Relaxed structures: HfZrGe2O8

One point defect at a time was put into HfZrGe2O8: Ge vacancy (site 2 of 2); Hf-on-Ge antisite (site 2 of 2). The perfect cell has 24 atoms. Its lattice was held, and the atoms relaxed.

A neutral Ge vacancy (site 2 of 2) in HfZrGe2O8 (I-4), 24-atom cell, spin-polarized, relaxed in PBEsol (VASP):
23
Lattice="-2.4278 2.4278 -5.243 2.4278 -2.4278 -5.243 -4.8556 -4.8556 0" pbc="T T T"
O -3.464 -3.369 -8.879
O -1.3 -1.633 -8.758
Ge 0 -2.428 -7.852
Zr -2.428 -4.856 -7.848
O -0.796 -3.737 -6.959
O 0.796 -1.119 -6.959
O -5.817 -3.809 -6.875
O -3.895 -1.047 -6.875
O -3.311 -3.784 -6.135
O -1.653 -1.224 -6.122
Ge -2.436 -7.147 -5.235
Ge -2.42 -2.565 -5.235
Hf -4.798 -0.029 -5.243
Hf -0.057 0.029 -5.243
O -1.075 -3.316 -4.38
O 1.075 -1.539 -4.38
O -6.067 -3.199 -4.335
O -3.645 -1.657 -4.335
O -3.819 -3.915 -3.636
O -1.127 -0.795 -3.515
Zr 0 -2.428 -2.64
O -3.973 -3.5 -0.892
O -0.775 -1.204 -0.879

A neutral Hf-on-Ge antisite (site 2 of 2) in HfZrGe2O8 (I-4), 24-atom cell, relaxed in PBEsol (VASP):
24
Lattice="-2.4278 2.4278 -5.243 2.4278 -2.4278 -5.243 -4.8556 -4.8556 0" pbc="T T T"
O -3.428 -3.34 -8.848
O -1.309 -1.57 -8.725
Ge 0 -2.428 -7.843
Zr -2.428 0 -7.819
O -0.866 -3.724 -6.966
O 0.866 -1.131 -6.966
O -5.767 -3.869 -6.915
O -3.944 -0.987 -6.915
O -3.388 -3.637 -6.205
O -1.535 -1.219 -6.09
Ge -2.421 -7.24 -5.248
Ge -2.435 -2.472 -5.248
Hf -4.798 -0.002 -5.238
Hf -0.058 0.002 -5.238
O -6.055 -3.308 -4.374
O -3.656 -1.548 -4.374
O -1.244 -3.399 -4.307
O 1.244 -1.457 -4.307
O -3.855 -3.943 -3.605
O -1.119 -0.858 -3.482
Zr -4.856 -2.428 -2.674
Hf -2.428 -4.856 -2.634
O -3.896 -3.647 -0.962
O -0.893 -1.209 -0.847
